Relaxed structures: NbSe2

In NbSe2, one Nb atom in 12 (site 1 of 2) was replaced by Li or Re. All runs used one cell of 36 atoms, in which the atoms and the lattice relaxed.

NbSe2 (P63/mmc), relaxed in optPBE-vdW (VASP):
{"group": "P6_3/mmc", "cell": {"a": 3.499, "c": 25.842}, "sites": [["Nb", "2a", 0, 0, 0], ["Nb", "2b", 0, 0, 0.25], ["Se", "4f", "1/3", "2/3", 0.1849], ["Se", "4f", "1/3", "2/3", 0.565]]}

Li substituting for Nb (site 1 of 2) in NbSe2 (P63/mmc), 1 in 12, relaxed in r2SCAN+D3(BJ) (our DFT code):
{"group": "P-31m", "cell": {"a": 6.055, "c": 24.618}, "sites": [["Li", "1a", 0, 0, 0], ["Nb", "1b", 0, 0, 0.5], ["Nb", "2c", "1/3", "2/3", 0], ["Nb", "2d", "1/3", "2/3", 0.5], ["Nb", "2e", 0, 0, 0.2483], ["Nb", "4h", "1/3", "2/3", 0.2482], ["Se", "6k", 0, 0.3334, 0.4335], ["Se", "6k", 0, 0.3334, 0.6847], ["Se", "6k", 0, 0.3334, 0.8184], ["Se", "6k", 0, 0.3386, 0.0644]]}

Li substituting for Nb (site 1 of 2) in NbSe2 (P63/mmc), 1 in 12, relaxed in rVV10 (our DFT code):
{"group": "P-31m", "cell": {"a": 6.14, "c": 24.829}, "sites": [["Li", "1a", 0, 0, 0], ["Nb", "1b", 0, 0, 0.5], ["Nb", "2c", "1/3", "2/3", 0], ["Nb", "2d", "1/3", "2/3", 0.5], ["Nb", "2e", 0, 0, 0.2483], ["Nb", "4h", "1/3", "2/3", 0.2483], ["Se", "6k", 0, 0.3333, 0.4327], ["Se", "6k", 0, 0.3334, 0.6841], ["Se", "6k", 0, 0.3335, 0.8191], ["Se", "6k", 0, 0.3376, 0.0649]]}

Li substituting for Nb (site 1 of 2) in NbSe2 (P63/mmc), 1 in 12, relaxed in optPBE-vdW (VASP):
{"group": "P-31m", "cell": {"a": 6.106, "c": 25.555}, "sites": [["Li", "1a", 0, 0, 0], ["Nb", "1b", 0, 0, 0.5], ["Nb", "2c", "1/3", "2/3", 0], ["Nb", "2d", "1/3", "2/3", 0.5], ["Nb", "2e", 0, 0, 0.2483], ["Nb", "4h", "1/3", "2/3", 0.2482], ["Se", "6k", 0, 0.3333, 0.686], ["Se", "6k", 0, 0.3333, 0.4347], ["Se", "6k", 0, 0.3334, 0.8171], ["Se", "6k", 0, 0.3394, 0.0632]]}

Li substituting for Nb (site 1 of 2) in NbSe2 (P63/mmc), 1 in 12, relaxed in HSE06+D3(BJ) (our DFT code):
{"group": "P-31m", "cell": {"a": 5.919, "c": 23.479}, "sites": [["Li", "1a", 0, 0, 0], ["Nb", "1b", 0, 0, 0.5], ["Nb", "2c", "1/3", "2/3", 0], ["Nb", "2d", "1/3", "2/3", 0.5], ["Nb", "2e", 0, 0, 0.2486], ["Nb", "4h", "1/3", "2/3", 0.2487], ["Se", "6k", 0, 0.3334, 0.4297], ["Se", "6k", 0, 0.3334, 0.6812], ["Se", "6k", 0, 0.3338, 0.8214], ["Se", "6k", 0, 0.3343, 0.0675]]}

Re substituting for Nb (site 1 of 2) in NbSe2 (P63/mmc), 1 in 12, relaxed in r2SCAN+D3(BJ) (our DFT code) (doubtful: a reported test of magnetic order or of stability may not show what is said of it):
36
Lattice="0 6.0055 0.0281 -5.1917 -3.0028 -0.014 0 0.1147 25.12" pbc="T T T"
Nb -3.51 -0.216 0.016
Nb -1.702 2.787 0.03
Se -1.642 -0.91 1.52
Se -3.571 2.093 1.534
Se -0.01 2.081 1.789
Se -3.467 -1.935 4.655
Se -1.746 1.068 4.669
Se -0.01 4.075 4.688
Nb -3.475 0.059 6.322
Nb -0.01 0.063 6.321
Nb -1.738 3.062 6.336
Se -3.471 -1.948 7.971
Se -1.742 1.054 7.985
Se -0.01 4.06 8.002
Se -1.741 -0.95 10.918
Se -3.472 2.053 10.932
Se -0.01 2.054 10.932
Nb -3.471 0.046 12.576
Nb -1.741 3.048 12.59
Nb -0.01 6.051 12.604
Se -1.741 1.04 14.234
Se -3.472 4.043 14.248
Se -0.01 4.043 14.248
Se -3.472 2.035 17.176
Se -0.01 2.035 17.181
Se -1.741 5.038 17.19
Nb -3.47 0.028 18.827
Nb -1.743 3.031 18.841
Nb -0.01 6.034 18.854
Se -3.474 2.023 20.488
Se -0.01 2.027 20.5
Se -1.739 5.025 20.502
Se -1.763 1.11 23.399
Se -3.45 4.113 23.414
Se -0.01 4.31 23.735
Re -0.01 0.563 25.042

Re substituting for Nb (site 1 of 2) in NbSe2 (P63/mmc), 1 in 12, relaxed in rVV10 (our DFT code) (doubtful: a reported test of magnetic order or of stability may not show what is said of it):
36
Lattice="0 6.0896 0.0261 -5.2608 -3.0448 -0.013 0 0.1069 25.3494" pbc="T T T"
Nb -3.551 -0.217 0.021
Nb -1.731 2.828 0.034
Se -1.667 -0.925 1.559
Se -3.615 2.12 1.572
Se -0.011 2.114 1.826
Se -3.513 -1.966 4.67
Se -1.769 1.079 4.683
Se -0.011 4.129 4.704
Nb -3.52 0.056 6.37
Nb -0.011 0.061 6.369
Nb -1.762 3.101 6.383
Se -3.517 -1.979 8.051
Se -1.765 1.066 8.064
Se -0.011 4.114 8.08
Se -1.764 -0.969 10.996
Se -3.518 2.076 11.009
Se -0.011 2.077 11.009
Nb -3.517 0.041 12.689
Nb -1.765 3.086 12.702
Nb -0.011 6.132 12.715
Se -1.764 1.05 14.383
Se -3.518 4.095 14.396
Se -0.011 4.095 14.395
Se -3.518 2.055 17.323
Se -0.011 2.056 17.329
Se -1.763 5.1 17.336
Nb -3.515 0.021 19.007
Nb -1.767 3.065 19.02
Nb -0.011 6.111 19.032
Se -3.521 2.043 20.699
Se -0.011 2.049 20.711
Se -1.761 5.088 20.712
Se -1.789 1.12 23.593
Se -3.493 4.165 23.607
Se -0.011 4.36 23.937
Re -0.011 0.569 25.269

Re substituting for Nb (site 1 of 2) in NbSe2 (P63/mmc), 1 in 12, relaxed in optPBE-vdW (VASP) (doubtful: a reported test of magnetic order or of stability may not show what is said of it):
36
Lattice="0 6.0606 0.0294 -5.2361 -3.0303 -0.0147 0 0.1174 25.9837" pbc="T T T"
Nb -3.528 -0.212 0.014
Nb -1.729 2.818 0.029
Se -1.657 -0.922 1.549
Se -3.601 2.108 1.564
Se -0.011 2.103 1.815
Se -3.498 -1.941 4.848
Se -1.759 1.089 4.863
Se -0.011 4.123 4.883
Nb -3.503 0.071 6.543
Nb -0.011 0.073 6.542
Nb -1.754 3.101 6.558
Se -3.501 -1.956 8.218
Se -1.756 1.074 8.232
Se -0.011 4.107 8.25
Se -1.756 -0.961 11.322
Se -3.501 2.069 11.337
Se -0.011 2.07 11.337
Nb -3.501 0.043 13.009
Nb -1.756 3.073 13.024
Nb -0.011 6.103 13.039
Se -1.756 1.046 14.696
Se -3.501 4.077 14.71
Se -0.011 4.076 14.711
Se -3.502 2.046 17.795
Se -0.011 2.047 17.8
Se -1.756 5.076 17.81
Nb -3.5 0.02 19.472
Nb -1.757 3.05 19.487
Nb -0.011 6.081 19.501
Se -3.504 2.032 21.161
Se -0.011 2.036 21.17
Se -1.753 5.062 21.176
Se -3.476 -1.9 24.211
Se -1.781 1.13 24.226
Se -0.011 4.35 24.577
Re -0.011 0.576 25.9

Re substituting for Nb (site 1 of 2) in NbSe2 (P63/mmc), 1 in 12, relaxed in HSE06+D3(BJ) (our DFT code) (doubtful: a reported test of magnetic order or of stability may not show what is said of it):
36
Lattice="0 5.8787 0.0274 -5.069 -2.9393 -0.0137 0 0.1145 23.9954" pbc="T T T"
Nb -3.396 -0.197 0.014
Nb -1.693 2.743 0.028
Se -1.597 -0.907 1.546
Se -3.493 2.032 1.56
Se -0.01 2.047 1.774
Se -3.381 -1.896 4.369
Se -1.709 1.043 4.383
Se -0.01 3.991 4.41
Nb -3.398 0.052 6.041
Nb -0.01 0.068 6.039
Nb -1.691 2.991 6.054
Se -3.387 -1.911 7.689
Se -1.702 1.029 7.703
Se -0.01 3.976 7.72
Se -1.699 -0.931 10.341
Se -3.39 2.008 10.355
Se -0.01 2.01 10.355
Nb -3.388 0.045 12.011
Nb -1.701 2.984 12.025
Nb -0.01 5.923 12.039
Se -1.699 1.021 13.682
Se -3.39 3.96 13.696
Se -0.01 3.958 13.697
Se -3.39 1.997 16.331
Se -0.01 1.998 16.336
Se -1.699 4.936 16.345
Nb -3.387 0.032 17.982
Nb -1.703 2.971 17.996
Nb -0.01 5.916 18.008
Se -3.394 1.983 19.643
Se -0.01 1.991 19.66
Se -1.696 4.923 19.657
Se -3.37 -1.843 22.256
Se -1.719 1.096 22.27
Se -0.01 4.214 22.59
Re -0.01 0.535 23.929
